Relaxed structures: Mg5Rh6Bi

One point defect at a time was put into Mg5Rh6Bi: Mg vacancy (site 1 of 3); Mg vacancy (site 2 of 3); Mg-on-Rh antisite (8-fold site). The perfect cell has 36 atoms. Its lattice was held, and the atoms relaxed.

Mg5Rh6Bi (C2/m), relaxed in r2SCAN:
{"group": "C2/m", "cell": {"a": 4.433, "b": 13.261, "c": 6.254, "beta": 90.0}, "sites": [["Bi", "2c", 0, 0, 0.5], ["Mg", "2a", 0, 0, 0], ["Mg", "4g", 0, 0.3335, 0], ["Mg", "4h", 0, 0.3277, 0.5], ["Rh", "4i", 0.0001, 0.5, 0.7523], ["Rh", "8j", 0, 0.1667, 0.247]]}

Mg5Rh6Bi (C2/m), relaxed in PBEsol:
{"group": "C2/m", "cell": {"a": 4.419, "b": 13.217, "c": 6.235, "beta": 90.0}, "sites": [["Bi", "2c", 0, 0, 0.5], ["Mg", "2a", 0, 0, 0], ["Mg", "4g", 0, 0.3335, 0], ["Mg", "4h", 0, 0.3278, 0.5], ["Rh", "4i", 0.0001, 0.5, 0.7519], ["Rh", "8j", 0, 0.1665, 0.247]]}

Mg5Rh6Bi (C2/m), relaxed in r2SCAN+D3(BJ):
{"group": "C2/m", "cell": {"a": 4.404, "b": 13.171, "c": 6.214, "beta": 90.0}, "sites": [["Bi", "2c", 0, 0, 0.5], ["Mg", "2a", 0, 0, 0], ["Mg", "4g", 0, 0.3335, 0], ["Mg", "4h", 0, 0.3279, 0.5], ["Rh", "4i", 0.0001, 0.5, 0.753], ["Rh", "8j", 0, 0.167, 0.2466]]}

A neutral Mg vacancy (site 1 of 3) in Mg5Rh6Bi (C2/m), 36-atom cell, relaxed in r2SCAN:
{"group": "C2/m", "cell": {"a": 13.271, "b": 13.261, "c": 7.666, "beta": 125.15}, "sites": [["Bi", "2d", 0, 0.5, 0.5], ["Bi", "4i", 0.162, 0, 0.8338], ["Mg", "4g", 0, 0.3341, 0], ["Mg", "4h", 0, 0.1713, 0.5], ["Mg", "4i", 0.1657, 0.5, 0.3318], ["Mg", "8j", 0.1668, 0.3262, 0.835], ["Mg", "8j", 0.167, 0.1658, 0.3328], ["Rh", "4i", 0.0844, 0.5, 0.9189], ["Rh", "4i", 0.0864, 0, 0.4155], ["Rh", "4i", 0.2479, 0, 0.2506], ["Rh", "8j", 0.0799, 0.1645, 0.9196], ["Rh", "8j", 0.0842, 0.3328, 0.4157], ["Rh", "8j", 0.249, 0.3343, 0.2518]]}

A neutral Mg vacancy (site 1 of 3) in Mg5Rh6Bi (C2/m), 36-atom cell, relaxed in PBEsol:
{"group": "C2/m", "cell": {"a": 13.231, "b": 13.217, "c": 7.643, "beta": 125.16}, "sites": [["Bi", "2d", 0, 0.5, 0.5], ["Bi", "4i", 0.1622, 0, 0.8331], ["Mg", "4g", 0, 0.3339, 0], ["Mg", "4h", 0, 0.1711, 0.5], ["Mg", "4i", 0.1656, 0.5, 0.3322], ["Mg", "8j", 0.1669, 0.3262, 0.8353], ["Mg", "8j", 0.1671, 0.1658, 0.3328], ["Rh", "4i", 0.0846, 0.5, 0.9188], ["Rh", "4i", 0.086, 0, 0.4144], ["Rh", "4i", 0.2475, 0, 0.2495], ["Rh", "8j", 0.0795, 0.1638, 0.9198], ["Rh", "8j", 0.0842, 0.3329, 0.4159], ["Rh", "8j", 0.2491, 0.3345, 0.252]]}

A neutral Mg vacancy (site 1 of 3) in Mg5Rh6Bi (C2/m), 36-atom cell, relaxed in r2SCAN+D3(BJ):
{"group": "C2/m", "cell": {"a": 13.185, "b": 13.171, "c": 7.616, "beta": 125.16}, "sites": [["Bi", "2d", 0, 0.5, 0.5], ["Bi", "4i", 0.1622, 0, 0.8332], ["Mg", "4g", 0, 0.334, 0], ["Mg", "4h", 0, 0.171, 0.5], ["Mg", "4i", 0.1657, 0.5, 0.3321], ["Mg", "8j", 0.1668, 0.3264, 0.8352], ["Mg", "8j", 0.1671, 0.1658, 0.3329], ["Rh", "4i", 0.0841, 0.5, 0.9191], ["Rh", "4i", 0.0863, 0, 0.4139], ["Rh", "4i", 0.247, 0, 0.25], ["Rh", "8j", 0.0796, 0.1644, 0.9199], ["Rh", "8j", 0.0843, 0.3325, 0.4157], ["Rh", "8j", 0.2489, 0.334, 0.252]]}

A neutral Mg vacancy (site 2 of 3) in Mg5Rh6Bi (C2/m), 36-atom cell, relaxed in r2SCAN:
35
Lattice="-4.4334 0 6.2542 2.2167 -6.6305 6.2542 2.2167 6.6305 6.2542" pbc="T T T"
Bi 0 -0.029 3.127
Rh -2.217 -0.051 4.728
Rh 0.001 2.196 4.705
Rh -0.063 -2.219 4.764
Mg 0.02 4.422 6.237
Mg -0.001 -4.423 6.261
Mg 2.197 -2.209 6.271
Mg -0.017 -0.013 6.263
Mg -2.217 2.19 6.254
Rh 2.28 4.411 7.745
Rh 2.216 -4.435 7.804
Rh -0.064 -2.216 7.784
Rh -2.216 -0.051 7.781
Rh 2.208 0.008 7.809
Rh 0.003 2.211 7.787
Mg -0.003 -4.355 9.392
Mg -2.241 -2.277 9.408
Mg 2.217 -2.283 9.381
Bi -0.011 0.022 9.398
Mg -2.214 2.275 9.37
Mg 2.217 2.303 9.381
Mg 0.024 4.353 9.354
Rh -2.22 -4.42 10.976
Rh -0.007 -2.205 10.973
Rh -2.228 -0.001 10.975
Rh 2.226 0.008 10.953
Rh -0.001 2.274 10.993
Rh -2.153 4.415 10.979
Mg 0 0.021 12.508
Mg -2.216 2.208 12.502
Mg -2.2 6.617 12.5
Rh 0.007 -2.205 14.043
Rh 2.228 -0.001 14.042
Rh 0.001 2.274 14.024
Bi 0.011 0.022 15.619

A neutral Mg vacancy (site 2 of 3) in Mg5Rh6Bi (C2/m), 36-atom cell, relaxed in PBEsol:
35
Lattice="-4.4195 0 6.2353 2.2098 -6.6087 6.2353 2.2098 6.6087 6.2353" pbc="T T T"
Bi 0 -0.032 3.118
Rh -2.21 -0.063 4.713
Rh 0.001 2.185 4.689
Rh -0.079 -2.209 4.757
Mg -0.001 -4.408 6.243
Mg -4.403 -0.011 6.226
Mg -0.017 -0.011 6.244
Mg -2.21 2.178 6.235
Mg 0.025 4.407 6.217
Mg 2.185 -2.202 6.254
Rh 2.288 4.399 7.714
Rh 2.209 -4.423 7.782
Rh -0.078 -2.205 7.758
Rh -2.209 -0.063 7.757
Rh 2.2 0.009 7.789
Rh 0.003 2.2 7.763
Mg -2.206 2.266 9.341
Mg 0.026 4.34 9.317
Mg -0.004 -4.343 9.365
Mg -2.236 -2.268 9.389
Mg 2.21 -2.273 9.353
Bi -0.011 0.023 9.371
Mg 2.21 2.296 9.353
Rh -2.213 -4.409 10.943
Rh -0.007 -2.196 10.943
Rh -2.222 0 10.94
Rh 2.219 0.009 10.917
Rh -2.132 4.404 10.948
Rh -0.001 2.275 10.962
Mg 0 0.026 12.471
Mg -2.209 2.2 12.463
Rh 0.007 -2.196 13.998
Rh 2.222 0 14.002
Rh 0.001 2.275 13.979
Bi 0.011 0.023 15.57

A neutral Mg vacancy (site 2 of 3) in Mg5Rh6Bi (C2/m), 36-atom cell, relaxed in r2SCAN+D3(BJ):
35
Lattice="-4.4039 0 6.2139 2.2019 -6.5854 6.2139 2.2019 6.5854 6.2139" pbc="T T T"
Bi 0 -0.03 3.107
Rh -0.07 -2.208 4.74
Rh -2.203 -0.059 4.706
Rh 0 2.184 4.676
Mg 0.001 -4.395 6.221
Mg 2.18 -2.193 6.232
Mg -0.015 -0.012 6.223
Mg -2.202 2.173 6.214
Mg 0.022 4.392 6.196
Rh -0.07 -2.204 7.73
Rh -2.201 -0.059 7.721
Rh 0.003 2.199 7.735
Rh 2.272 4.377 7.688
Rh 2.201 -4.401 7.752
Rh 2.193 0.008 7.756
Mg -0.003 -4.329 9.332
Mg 2.202 -2.265 9.321
Bi -0.012 0.024 9.338
Mg -2.199 2.256 9.31
Mg 2.202 2.286 9.321
Mg 0.025 4.327 9.289
Mg -2.227 -2.258 9.352
Rh -2.205 -4.386 10.907
Rh -0.007 -2.194 10.905
Rh -2.214 -0.001 10.908
Rh 2.211 0.008 10.886
Rh -0.001 2.27 10.928
Rh -2.132 4.381 10.912
Mg 0 0.023 12.428
Mg -2.203 2.191 12.421
Mg -2.187 6.573 12.419
Rh 2.214 -0.001 13.947
Rh 0.001 2.27 13.927
Rh 0.007 -2.194 13.95
Bi 0.012 0.024 15.518

A neutral Mg-on-Rh antisite (8-fold site) in Mg5Rh6Bi (C2/m), 36-atom cell, relaxed in r2SCAN:
36
Lattice="-4.4334 0 6.2542 2.2167 -6.6305 6.2542 2.2167 6.6305 6.2542" pbc="T T T"
Mg 0.002 -0.002 0.005
Bi 0.002 -0.014 3.111
Rh -0.006 -2.201 4.713
Rh -2.209 0.043 4.667
Rh -0.011 2.204 4.702
Mg 0.139 -4.419 6.176
Mg -2.214 -2.069 6.168
Mg 2.088 2.198 6.212
Mg 2.212 -2.215 6.265
Mg -0.002 -0.005 6.264
Mg -2.222 2.205 6.256
Mg 0.003 4.419 6.27
Rh 2.229 -4.425 7.807
Rh -0.061 -2.262 7.796
Rh -2.214 0.008 7.813
Rh 2.259 0.049 7.813
Rh -0.011 2.2 7.812
Rh 2.278 4.359 7.805
Mg 0.092 -4.347 9.413
Mg 2.215 -2.286 9.375
Bi 0.001 -0.004 9.385
Mg -2.213 2.277 9.392
Mg 0.003 4.336 9.38
Mg -2.218 -2.176 9.474
Mg 2.119 2.28 9.46
Rh -2.182 -4.43 10.855
Rh 0.006 -2.238 10.944
Rh -2.219 0.023 10.987
Rh 2.211 -0.003 10.967
Rh -2.216 4.384 10.996
Rh -0.023 2.206 11.08
Mg -0.002 -0.12 12.464
Mg 0.001 2.3 13.971
Rh 0 -2.233 14.055
Rh 2.168 0.054 14.05
Bi -0.006 -0.095 15.677

A neutral Mg-on-Rh antisite (8-fold site) in Mg5Rh6Bi (C2/m), 36-atom cell, relaxed in PBEsol:
36
Lattice="-4.4195 0 6.2353 2.2098 -6.6087 6.2353 2.2098 6.6087 6.2353" pbc="T T T"
Mg 0.002 -0.002 0.005
Bi 0.003 -0.012 3.103
Rh -2.202 0.044 4.649
Rh -0.005 -2.191 4.698
Rh -0.012 2.195 4.688
Mg 0.136 -4.405 6.158
Mg 2.206 -2.209 6.245
Mg -2.207 -2.062 6.15
Mg -0.003 -0.004 6.245
Mg -2.215 2.197 6.237
Mg 2.084 2.19 6.196
Mg 0.002 4.404 6.252
Rh 2.223 -4.413 7.784
Rh -0.056 -2.248 7.771
Rh -2.207 0.008 7.792
Rh 2.249 0.044 7.793
Rh -0.012 2.19 7.79
Rh 2.267 4.351 7.781
Mg 2.207 -2.277 9.347
Mg 0.089 -4.334 9.381
Mg -2.211 -2.169 9.442
Bi 0.001 -0.004 9.358
Mg -2.206 2.268 9.365
Mg 2.115 2.27 9.43
Mg 0.003 4.324 9.352
Rh -2.173 -4.418 10.823
Rh 0.006 -2.23 10.91
Rh 2.204 -0.004 10.932
Rh -2.211 0.024 10.953
Rh -0.024 2.198 11.042
Rh -2.21 4.369 10.965
Mg -0.003 -0.116 12.43
Mg 0.002 2.294 13.928
Rh 0 -2.226 14.013
Rh 2.163 0.05 14.011
Bi -0.006 -0.096 15.63

A neutral Mg-on-Rh antisite (8-fold site) in Mg5Rh6Bi (C2/m), 36-atom cell, relaxed in r2SCAN+D3(BJ):
36
Lattice="-4.4039 0 6.2139 2.2019 -6.5854 6.2139 2.2019 6.5854 6.2139" pbc="T T T"
Mg 0.002 -0.002 0.005
Bi 0.002 -0.013 3.091
Rh -2.195 0.041 4.643
Rh -0.005 -2.189 4.684
Rh -0.01 2.192 4.674
Mg 0.133 -4.39 6.139
Mg -2.199 -2.059 6.131
Mg 2.197 -2.2 6.224
Mg -0.003 -0.005 6.223
Mg -2.207 2.19 6.216
Mg 2.078 2.183 6.174
Mg 0.003 4.39 6.23
Rh -0.06 -2.249 7.744
Rh 2.214 -4.392 7.753
Rh -2.199 0.008 7.758
Rh 2.242 0.047 7.758
Rh -0.011 2.189 7.76
Rh 2.262 4.327 7.753
Mg 2.2 -2.267 9.314
Bi 0.001 -0.004 9.324
Mg -2.198 2.259 9.331
Mg 0.003 4.31 9.32
Mg 0.088 -4.321 9.351
Mg -2.203 -2.162 9.409
Mg 2.107 2.261 9.397
Rh -2.168 -4.395 10.79
Rh 0.006 -2.225 10.876
Rh -2.204 0.022 10.92
Rh 2.197 -0.003 10.9
Rh -2.201 4.353 10.926
Rh -0.022 2.193 11.01
Mg -0.002 -0.115 12.386
Mg 0.001 2.284 13.882
Rh 0 -2.22 13.962
Rh 2.155 0.053 13.956
Bi -0.006 -0.09 15.573
